Computed properties of Sr3Al2Sn4 (C2/m)

The starting structure is a calculated one, made by putting other elements into a structure from the Materials Project or the Crystallography Open Database and relaxing it with the learned potential PET-OMat.

How was it computed?
We optimised the atoms and lattice with plane-wave PBEsol, keeping the symmetry. For comparison we relaxed it with the hybrid HSE06, the machine-learned potential PET-OMat-S and r2SCAN.

Computing times, on virtual CPUs of a shared Intel Xeon server
Method | k-points | One run
PBEsol | 8×8×4 | 95 s on 1 CPU
r2SCAN | 8×8×4 | 2.1 min on 1 CPU
HSE06 | 8×8×4 | 1.8 min on 8 CPUs
HISS | 8×8×4 | 94 s on 8 CPUs
PET-OMat-S | n/a | under 1 s on 1 CPU
One run is the wall time to compute the 9-atom cell from scratch, at fixed geometry with those k-points, plus any analysis of its bands, orbitals and charges, which differs between methods.

HSE06 tends to make a metal's bands too wide and its moments too large, so a GGA is often nearer to measurement. The density of states is a broadened average over interpolated bands, and can be 20% or more from the value at the Fermi level itself.

Where are the atoms?
{"space_group": "C2/m (No. 12)", "abc_angstrom": [12.774, 4.549, 9.359], "angles": [90, 108.65, 90], "sites": [["Al", "4i", 0.2922, 0, 0.6388], ["Sr", "2a", 0, 0, 0], ["Sr", "4i", 0.3856, 0, 0.3119], ["Sn", "4i", 0.0965, 0, 0.3882], ["Sn", "4i", 0.7066, 0, 0.062]]}

What is known of its stability?
At 0 K, PBEsol finds no imaginary vibration at the zone centre.

What does the calculation predict?
Property | PBEsol | HSE06 | PET-OMat-S | r2SCAN
Formation energy (eV/atom) | −0.519 | −0.512 | −0.464 | −0.556
Volume per atom (Å³) | 28.63 | 29.67 | 30.11 | 29.71
Bulk modulus (GPa) | 41 | n/a | 34 | 41
Density of states at E_F (states/eV per atom) | 0.16 | 0.07 | n/a | 0.09
Shear modulus (GPa) | 22 | n/a | 16 | 24
Debye temperature from elasticity (K) | 226 | n/a | 192 | 238
Highest phonon at Γ (cm⁻¹) | 256 | n/a | 231 | 263

It has no band gap in PBEsol. It has none in HSE06 or HISS either.